Relaxed structures: Sc4NiCu2Ga

Films of Sc4NiCu2Ga with (11-20) faces were cut to different thicknesses. Each has the bulk's composition, and bare surfaces. Indices refer to the conventional cell of the ordered crystal (R-3m). On the cubic axes of the simpler crystal in which Ni and Ga aren't told apart, (11-20) is of the type {110}. The in-plane lattice was held at the bulk's, and all atoms relaxed.

The (11-20) surface of Sc4NiCu2Ga (R-3m), 4.5 Å film, relaxed in r2SCAN:
16
Lattice="7.9299 -0.0027 0 -2.6514 7.4905 0 0 0 15.2736" pbc="T T F"
Sc 4.058 2.946 6.346
Sc 1.22 4.542 6.346
Sc 6.645 1.047 6.446
Sc -1.366 6.441 6.446
Ga 3.965 -0.001 6.541
Cu 1.454 1.801 6.805
Cu 3.824 5.687 6.805
Ni -1.326 3.745 6.994
Ni 0 0 8.28
Cu 5.15 1.942 8.468
Cu 0.129 5.546 8.468
Ga 2.639 3.744 8.733
Sc -0.041 2.695 8.828
Sc 5.319 4.792 8.828
Sc 2.546 0.797 8.928
Sc 2.733 6.691 8.928

The (11-20) surface of Sc4NiCu2Ga (R-3m), 4.5 Å film, relaxed in PBEsol:
16
Lattice="7.868 0.0005 0 -2.6278 7.4237 0 0 0 15.2736" pbc="T T F"
Sc 4.051 2.953 6.314
Sc 1.189 4.471 6.314
Sc 6.598 1.05 6.449
Sc -1.358 6.374 6.449
Ga 3.934 0 6.602
Cu 1.484 1.769 6.828
Cu 3.757 5.655 6.828
Ni -1.314 3.712 6.987
Ni 0 0 8.287
Cu 5.07 1.943 8.446
Cu 0.17 5.481 8.446
Ga 2.62 3.712 8.672
Sc -0.044 2.662 8.824
Sc 5.284 4.762 8.824
Sc 2.503 0.759 8.96
Sc 2.737 6.665 8.96

The (11-20) surface of Sc4NiCu2Ga (R-3m), 4.5 Å film, relaxed in r2SCAN+rVV10:
16
Lattice="7.9018 -0.003 0 -2.6423 7.4648 0 0 0 15.2736" pbc="T T F"
Sc 4.057 2.952 6.317
Sc 1.202 4.51 6.317
Sc 6.628 1.049 6.438
Sc -1.369 6.413 6.438
Ga 3.951 -0.002 6.577
Cu 1.467 1.787 6.82
Cu 3.793 5.675 6.82
Ni -1.321 3.732 6.99
Ni 0 0 8.284
Cu 5.114 1.942 8.454
Cu 0.146 5.519 8.454
Ga 2.63 3.731 8.697
Sc -0.048 2.681 8.835
Sc 5.307 4.781 8.835
Sc 2.524 0.777 8.957
Sc 2.736 6.685 8.957

The (11-20) surface of Sc4NiCu2Ga (R-3m), 6.8 Å film, relaxed in r2SCAN:
24
Lattice="7.9299 -0.0027 0 -2.6514 7.4905 0 0 0 17.5473" pbc="T T F"
Ga 3.965 -0.001 6.251
Sc 4.066 2.853 6.432
Sc 1.213 4.635 6.432
Sc 6.633 1.016 6.49
Sc -1.354 6.472 6.49
Cu 1.406 1.822 6.704
Cu 3.872 5.665 6.704
Ni -1.326 3.745 6.866
Ni 0 0 8.774
Sc 2.636 0.816 8.774
Cu 5.276 2.021 8.774
Sc -0.038 2.726 8.774
Ga 2.639 3.744 8.774
Sc 5.316 4.761 8.774
Cu 0.003 5.466 8.774
Sc 2.642 6.672 8.774
Ni -1.326 3.745 10.681
Cu 1.406 1.822 10.843
Cu 3.872 5.665 10.843
Sc 6.633 1.016 11.057
Sc 4.066 2.853 11.115
Sc 1.213 4.635 11.115
Sc -1.354 6.472 11.057
Ga 3.965 -0.001 11.296

The (11-20) surface of Sc4NiCu2Ga (R-3m), 6.8 Å film, relaxed in PBEsol:
24
Lattice="7.868 0.0005 0 -2.6278 7.4237 0 0 0 17.5473" pbc="T T F"
Ga 3.934 0 6.294
Sc 4.037 2.845 6.446
Sc 1.203 4.579 6.446
Sc 6.595 1.017 6.503
Sc -1.355 6.408 6.503
Cu 1.414 1.799 6.713
Cu 3.826 5.625 6.713
Ni -1.314 3.712 6.875
Ni 0 0 8.774
Sc 2.611 0.81 8.774
Cu 5.212 1.995 8.774
Sc -0.033 2.7 8.774
Ga 2.62 3.712 8.774
Sc 5.273 4.724 8.774
Cu 0.028 5.429 8.774
Sc 2.629 6.615 8.774
Ni -1.314 3.712 10.672
Cu 1.414 1.799 10.834
Cu 3.826 5.625 10.834
Sc 6.595 1.017 11.044
Sc -1.355 6.408 11.044
Sc 4.037 2.845 11.101
Sc 1.203 4.579 11.101
Ga 3.934 0 11.254

The (11-20) surface of Sc4NiCu2Ga (R-3m), 6.8 Å film, relaxed in r2SCAN+rVV10:
24
Lattice="7.9018 -0.003 0 -2.6423 7.4648 0 0 0 17.5473" pbc="T T F"
Ga 3.951 -0.002 6.263
Sc 4.051 2.849 6.43
Sc 1.208 4.613 6.43
Sc 6.615 1.016 6.483
Sc -1.355 6.446 6.483
Cu 1.405 1.813 6.709
Cu 3.854 5.649 6.709
Ni -1.321 3.732 6.868
Ni 0 0 8.774
Sc 2.625 0.809 8.774
Cu 5.251 2.015 8.774
Sc -0.038 2.714 8.774
Ga 2.63 3.731 8.774
Sc 5.297 4.747 8.774
Cu 0.008 5.447 8.774
Sc 2.635 6.652 8.774
Ni -1.321 3.732 10.679
Cu 1.405 1.813 10.838
Cu 3.854 5.649 10.838
Sc 6.615 1.016 11.064
Sc 4.051 2.849 11.117
Sc 1.208 4.613 11.117
Sc -1.355 6.446 11.064
Ga 3.951 -0.002 11.285

The (11-20) surface of Sc4NiCu2Ga (R-3m), 9.1 Å film, relaxed in r2SCAN:
32
Lattice="7.9299 -0.0027 0 -2.6514 7.4905 0 0 0 19.8209" pbc="T T F"
Sc 4.081 2.925 6.282
Sc 1.198 4.563 6.282
Sc 6.677 1.037 6.397
Sc -1.398 6.451 6.397
Ga 3.965 -0.001 6.484
Cu 1.436 1.82 6.72
Cu 3.843 5.668 6.72
Ni -1.326 3.745 6.838
Ni 0 0 8.385
Cu 5.169 1.909 8.487
Ga 2.639 3.744 8.546
Cu 0.109 5.579 8.487
Sc -0.073 2.739 8.78
Sc 5.352 4.749 8.78
Sc 2.55 0.85 8.874
Sc 2.728 6.638 8.874
Sc 4.054 2.892 10.947
Sc 1.225 4.595 10.947
Sc 6.678 1.004 11.041
Sc -1.399 6.484 11.041
Ga 3.965 -0.001 11.275
Cu 1.435 1.834 11.334
Cu 3.844 5.654 11.334
Ni -1.326 3.745 11.436
Ni 0 0 12.983
Cu 5.168 1.923 13.101
Cu 0.11 5.565 13.101
Ga 2.639 3.744 13.337
Sc -0.072 2.706 13.424
Sc 5.351 4.782 13.424
Sc 2.523 0.818 13.539
Sc 2.755 6.67 13.539

The (11-20) surface of Sc4NiCu2Ga (R-3m), 9.1 Å film, relaxed in PBEsol:
32
Lattice="7.868 0.0005 0 -2.6278 7.4237 0 0 0 19.8209" pbc="T T F"
Sc 4.054 2.907 6.301
Sc 1.186 4.518 6.301
Sc 6.628 1.031 6.423
Sc -1.388 6.393 6.423
Ga 3.934 0 6.526
Cu 1.439 1.799 6.75
Cu 3.801 5.625 6.75
Ni -1.314 3.712 6.864
Ni 0 0 8.405
Cu 5.113 1.896 8.495
Ga 2.62 3.712 8.549
Cu 0.127 5.528 8.495
Sc -0.069 2.712 8.792
Sc 5.31 4.712 8.792
Sc 2.531 0.84 8.893
Sc 2.709 6.584 8.893
Sc 4.023 2.872 10.928
Sc 1.217 4.552 10.928
Sc 6.624 1 11.029
Sc -1.383 6.424 11.029
Ga 3.934 0 11.272
Cu 1.441 1.816 11.326
Cu 3.799 5.608 11.326
Ni -1.314 3.712 11.416
Ni 0 0 12.957
Cu 5.115 1.914 13.071
Cu 0.125 5.511 13.071
Ga 2.62 3.712 13.295
Sc -0.074 2.681 13.398
Sc 5.314 4.743 13.398
Sc 2.5 0.806 13.52
Sc 2.741 6.618 13.52

The (11-20) surface of Sc4NiCu2Ga (R-3m), 9.1 Å film, relaxed in r2SCAN+rVV10:
32
Lattice="7.9018 -0.003 0 -2.6423 7.4648 0 0 0 19.8209" pbc="T T F"
Sc 4.068 2.917 6.276
Sc 1.191 4.544 6.276
Sc 6.657 1.033 6.397
Sc -1.398 6.428 6.397
Ga 3.951 -0.002 6.503
Cu 1.436 1.811 6.731
Cu 3.823 5.65 6.731
Ni -1.321 3.732 6.844
Ni 0 0 8.397
Cu 5.148 1.904 8.483
Ga 2.63 3.731 8.538
Cu 0.111 5.558 8.483
Sc -0.075 2.728 8.787
Sc 5.334 4.733 8.787
Sc 2.541 0.845 8.884
Sc 2.719 6.616 8.884
Sc 4.04 2.884 10.937
Sc 1.219 4.578 10.937
Sc 6.655 1.001 11.034
Sc -1.396 6.461 11.034
Ga 3.951 -0.002 11.283
Cu 1.432 1.826 11.337
Cu 3.827 5.636 11.337
Ni -1.321 3.732 11.424
Ni 0 0 12.976
Cu 5.145 1.918 13.089
Cu 0.115 5.544 13.089
Ga 2.63 3.731 13.318
Sc -0.076 2.696 13.424
Sc 5.336 4.766 13.424
Sc 2.512 0.812 13.545
Sc 2.747 6.65 13.545

The (11-20) surface of Sc4NiCu2Ga (R-3m), 11.4 Å film, relaxed in r2SCAN:
40
Lattice="7.9299 -0.0027 0 -2.6514 7.4905 0 0 0 22.0945" pbc="T T F"
Ga 3.965 -0.001 6.364
Sc 6.667 1.041 6.441
Sc 4.076 2.894 6.371
Sc 1.203 4.594 6.371
Sc -1.388 6.447 6.441
Cu 1.398 1.838 6.686
Cu 3.881 5.65 6.686
Ni -1.326 3.745 6.867
Ni 0 0 8.545
Cu 5.209 1.927 8.65
Ga 2.639 3.744 8.678
Cu 0.07 5.561 8.65
Sc 2.562 0.851 8.763
Sc -0.074 2.748 8.812
Sc 5.353 4.74 8.812
Sc 2.716 6.637 8.763
Ga 3.965 -0.001 11.047
Sc 6.678 0.943 11.047
Cu 1.425 1.894 11.047
Sc 4.05 2.831 11.047
Ni -1.326 3.745 11.047
Sc 1.229 4.656 11.047
Cu 3.853 5.594 11.047
Sc -1.4 6.544 11.047
Sc 2.562 0.851 13.331
Sc -0.074 2.748 13.282
Sc 5.353 4.74 13.282
Sc 2.716 6.637 13.331
Cu 5.209 1.927 13.445
Ga 2.639 3.744 13.417
Cu 0.07 5.561 13.445
Ni 0 0 13.549
Ni -1.326 3.745 15.227
Cu 1.398 1.838 15.408
Cu 3.881 5.65 15.408
Ga 3.965 -0.001 15.731
Sc 6.667 1.041 15.654
Sc 4.076 2.894 15.723
Sc 1.203 4.594 15.723
Sc -1.388 6.447 15.654

The (11-20) surface of Sc4NiCu2Ga (R-3m), 11.4 Å film, relaxed in PBEsol:
40
Lattice="7.868 0.0005 0 -2.6278 7.4237 0 0 0 22.0945" pbc="T T F"
Ga 3.934 0 6.428
Sc 4.045 2.881 6.403
Sc 1.195 4.543 6.403
Sc 6.621 1.037 6.47
Sc -1.381 6.387 6.47
Cu 1.401 1.816 6.72
Cu 3.84 5.608 6.72
Ni -1.314 3.712 6.895
Ni 0 0 8.548
Cu 5.145 1.904 8.653
Ga 2.62 3.712 8.703
Cu 0.096 5.52 8.653
Sc 2.536 0.843 8.791
Sc -0.072 2.722 8.83
Sc 5.312 4.703 8.83
Sc 2.704 6.581 8.791
Ga 3.934 0 11.047
Sc 6.632 0.94 11.047
Cu 1.44 1.891 11.047
Sc 4.027 2.809 11.047
Ni -1.314 3.712 11.047
Sc 1.213 4.615 11.047
Cu 3.8 5.533 11.047
Sc -1.391 6.484 11.047
Sc 2.536 0.843 13.304
Sc -0.072 2.722 13.264
Sc 5.312 4.703 13.264
Sc 2.704 6.581 13.304
Cu 5.145 1.904 13.441
Ga 2.62 3.712 13.391
Cu 0.096 5.52 13.441
Ni 0 0 13.547
Ni -1.314 3.712 15.2
Cu 1.401 1.816 15.375
Cu 3.84 5.608 15.375
Sc 6.621 1.037 15.625
Sc -1.381 6.387 15.625
Ga 3.934 0 15.666
Sc 4.045 2.881 15.691
Sc 1.195 4.543 15.691

The (11-20) surface of Sc4NiCu2Ga (R-3m), 11.4 Å film, relaxed in r2SCAN+rVV10:
40
Lattice="7.9018 -0.003 0 -2.6423 7.4648 0 0 0 22.0945" pbc="T T F"
Ga 3.951 -0.002 6.383
Sc 6.646 1.038 6.445
Sc 4.062 2.887 6.373
Sc 1.197 4.575 6.373
Sc -1.387 6.424 6.445
Cu 1.396 1.83 6.701
Cu 3.863 5.632 6.701
Ni -1.321 3.732 6.878
Ni 0 0 8.559
Cu 5.187 1.922 8.653
Ga 2.63 3.731 8.68
Cu 0.073 5.54 8.653
Sc 2.553 0.847 8.773
Sc -0.073 2.738 8.82
Sc 5.333 4.724 8.82
Sc 2.707 6.615 8.773
Ga 3.951 -0.002 11.047
Sc 6.655 0.941 11.047
Cu 1.419 1.886 11.047
Sc 4.034 2.823 11.047
Ni -1.321 3.732 11.047
Sc 1.225 4.639 11.047
Cu 3.84 5.576 11.047
Sc -1.396 6.521 11.047
Sc 2.553 0.847 13.321
Sc -0.073 2.738 13.274
Sc 5.333 4.724 13.274
Sc 2.707 6.615 13.321
Cu 5.187 1.922 13.442
Ga 2.63 3.731 13.415
Cu 0.073 5.54 13.442
Ni 0 0 13.535
Ni -1.321 3.732 15.217
Cu 1.396 1.83 15.393
Cu 3.863 5.632 15.393
Sc 6.646 1.038 15.65
Sc -1.387 6.424 15.65
Ga 3.951 -0.002 15.712
Sc 4.062 2.887 15.722
Sc 1.197 4.575 15.722
